Relaxed structures: CdBr2

In CdBr2, every Br atom was replaced by Cl or I. Each began in the structure of CdBr2, and the atoms and the lattice relaxed within its symmetry.

CdBr2 (P63mc), relaxed in PBE+D3(BJ) (Quantum ESPRESSO):
{"group": "P6_3mc", "cell": {"a": 3.997, "c": 12.56}, "sites": [["Br", "2a", 0, 0, 0.2495], ["Br", "2b", "1/3", "2/3", 0.0005], ["Cd", "2b", "1/3", "2/3", 0.375]]}

CdCl2 (P63mc), relaxed in PBE+D3(BJ) (Quantum ESPRESSO):
{"group": "P6_3mc", "cell": {"a": 3.855, "c": 11.676}, "sites": [["Cd", "2b", "1/3", "2/3", 0.375], ["Cl", "2a", 0, 0, 0.2514], ["Cl", "2b", "1/3", "2/3", 0.9986]]}

CdCl2 (P63mc), held on the lattice of CdBr2, relaxed in PBE+D3(BJ) (Quantum ESPRESSO):
{"group": "P6_3mc", "cell": {"a": 3.997, "c": 12.562}, "sites": [["Cd", "2b", "1/3", "2/3", 0.375], ["Cl", "2a", 0, 0, 0.2647], ["Cl", "2b", "1/3", "2/3", 0.9853]]}
